Relaxed structures: Mg5HgSTe2Se3

Biaxial strain was applied to Mg5HgSTe2Se3 in the (100) plane. Positive strain is tensile. Indices refer to the conventional cell of the ordered crystal (Cm). The atoms and the rest of the lattice relaxed, so that the only stress is the imposed one.

Mg5HgSTe2Se3 (Cm), -2.4% biaxial strain in the (100) plane, relaxed in PBEsol (VASP):
{"group": "Cm", "cell": {"a": 16.214, "b": 4.211, "c": 9.979, "beta": 104.27}, "sites": [["Hg", "2a", 0.108, 0.5, 0.7306], ["Mg", "2a", 0.0473, 0.5, 0.1029], ["Mg", "2a", 0.214, 0, 0.4237], ["Mg", "2a", 0.2772, 0, 0.0303], ["Mg", "2a", 0.3948, 0.5, 0.8003], ["Mg", "2a", 0.4559, 0.5, 0.3986], ["S", "2a", 0.4055, 0, 0.9343], ["Se", "2a", 0.0074, 0, 0.6615], ["Se", "2a", 0.0675, 0, 0.2553], ["Se", "2a", 0.1815, 0.5, 0.9997], ["Te", "2a", 0.2404, 0.5, 0.6036], ["Te", "2a", 0.3506, 0, 0.3093]]}

Mg5HgSTe2Se3 (Cm), -1.2% biaxial strain in the (100) plane, relaxed in PBEsol (VASP):
{"group": "Cm", "cell": {"a": 16.018, "b": 4.263, "c": 10.101, "beta": 104.68}, "sites": [["Hg", "2a", 0.107, 0.5, 0.7304], ["Mg", "2a", 0.048, 0.5, 0.1048], ["Mg", "2a", 0.2148, 0, 0.4261], ["Mg", "2a", 0.2772, 0, 0.0312], ["Mg", "2a", 0.3948, 0.5, 0.802], ["Mg", "2a", 0.4563, 0.5, 0.399], ["S", "2a", 0.4054, 0, 0.9331], ["Se", "2a", 0.0067, 0, 0.6608], ["Se", "2a", 0.0674, 0, 0.2538], ["Se", "2a", 0.1815, 0.5, 0.9976], ["Te", "2a", 0.2397, 0.5, 0.6021], ["Te", "2a", 0.3511, 0, 0.309]]}

Mg5HgSTe2Se3 (Cm), +1.2% biaxial strain in the (100) plane, relaxed in PBEsol (VASP):
{"group": "Cm", "cell": {"a": 15.648, "b": 4.367, "c": 10.347, "beta": 105.75}, "sites": [["Hg", "2a", 0.1056, 0.5, 0.7313], ["Mg", "2a", 0.0493, 0.5, 0.1073], ["Mg", "2a", 0.2161, 0, 0.4291], ["Mg", "2a", 0.2778, 0, 0.0336], ["Mg", "2a", 0.3944, 0.5, 0.804], ["Mg", "2a", 0.4577, 0.5, 0.4008], ["S", "2a", 0.4045, 0, 0.9301], ["Se", "2a", 0.0059, 0, 0.6608], ["Se", "2a", 0.0665, 0, 0.2501], ["Se", "2a", 0.1824, 0.5, 0.9954], ["Te", "2a", 0.2372, 0.5, 0.5979], ["Te", "2a", 0.3527, 0, 0.3096]]}

Mg5HgSTe2Se3 (Cm), +2.4% biaxial strain in the (100) plane, relaxed in PBEsol (VASP):
{"group": "Cm", "cell": {"a": 15.471, "b": 4.419, "c": 10.469, "beta": 106.43}, "sites": [["Hg", "2a", 0.1049, 0.5, 0.7324], ["Mg", "2a", 0.0499, 0.5, 0.1079], ["Mg", "2a", 0.2167, 0, 0.4299], ["Mg", "2a", 0.2786, 0, 0.0349], ["Mg", "2a", 0.3937, 0.5, 0.8042], ["Mg", "2a", 0.459, 0.5, 0.4019], ["S", "2a", 0.4039, 0, 0.9283], ["Se", "2a", 0.0055, 0, 0.6614], ["Se", "2a", 0.0657, 0, 0.2478], ["Se", "2a", 0.1833, 0.5, 0.9953], ["Te", "2a", 0.235, 0.5, 0.5953], ["Te", "2a", 0.3539, 0, 0.3107]]}

Mg5HgSTe2Se3 (Cm), +2.4% biaxial strain in the (100) plane, other dimensions held, relaxed in PBEsol (VASP):
{"group": "Cm", "cell": {"a": 15.856, "b": 4.419, "c": 10.469, "beta": 105.52}, "sites": [["Hg", "2a", 0.1058, 0.5, 0.7309], ["Mg", "2a", 0.0494, 0.5, 0.1072], ["Mg", "2a", 0.2154, 0, 0.4299], ["Mg", "2a", 0.2781, 0, 0.0343], ["Mg", "2a", 0.3949, 0.5, 0.8029], ["Mg", "2a", 0.4565, 0.5, 0.3999], ["S", "2a", 0.405, 0, 0.9308], ["Se", "2a", 0.0068, 0, 0.6603], ["Se", "2a", 0.0666, 0, 0.2512], ["Se", "2a", 0.1822, 0.5, 0.9939], ["Te", "2a", 0.2374, 0.5, 0.5986], ["Te", "2a", 0.3519, 0, 0.3102]]}
